Computed properties of In5Al2N3Sb4 (R3m)

This crystal was modelled from In5Al2N3As4 (R3m; itself made from InAs by substitution) by replacing As by Sb.

Structure relaxed by r2SCAN in the program VASP. Relaxed separately: PBEsol (VASP) and the machine-learned potential PET-OMAD-S.

Computing times, on virtual CPUs of a shared Intel Xeon server
Method | k-points | One run
r2SCAN (VASP) | 9×9×9 | 6 min on 16 CPUs
PBEsol (VASP) | 9×9×9 | 3.8 min on 16 CPUs
MS1 (VASP) | 9×9×9 | 9.1 min on 16 CPUs
HSE06 (VASP) | 5×5×5 | 3.8 h on 16 CPUs
PET-OMAD-S | n/a | under 1 s on 1 CPU
One run is the wall time to compute the 14-atom cell from scratch, at fixed geometry with those k-points, plus any analysis of its bands, orbitals and charges, which differs between methods.

The density of states is a broadened average over interpolated bands, and can be 20% or more from the value at the Fermi level itself.

data_In5Al2N3Sb4
_symmetry_space_group_name_H-M 'R3m'
_symmetry_Int_Tables_number 160
_cell_length_a 4.065
_cell_length_b 4.065
_cell_length_c 71.575
_cell_angle_alpha 90
_cell_angle_beta 90
_cell_angle_gamma 120
loop_
_atom_site_label
_atom_site_fract_x
_atom_site_fract_y
_atom_site_fract_z
N1 0 0 0.0103
N2 0 0 0.7146
N3 0 0 0.4186
Al1 0 0 0.8136
Al2 0 0 0.2573
Sb1 0 0 0.1323
Sb2 0 0 0.8509
Sb3 0 0 0.5757
Sb4 0 0 0.2941
In1 0 0 0.6846
In2 0 0 0.3884
In3 0 0 0.092
In4 0 0 0.5368
In5 0 0 0.9806

Property | Method and value
Formation energy (eV/atom) | r2SCAN gives 0.127, PBEsol gives 0.228, PET-OMAD-S gives 0.218
Volume per atom (Å³) | r2SCAN gives 24.39, PBEsol gives 24.02, PET-OMAD-S gives 23.83
Density of states within 0.4 eV of E_F (states/eV per atom) | r2SCAN gives 0.12, PBEsol gives 0.18

It has no band gap in r2SCAN. With 12×12×12 k-points in place of 9×9×9, r2SCAN gives a density of states within 0.4 eV of E_F of 0.14 states/eV per atom.

At 0 K, PET-OMAD-S finds a vibration that is very soft or unstable. In r2SCAN it is unstable against its elements.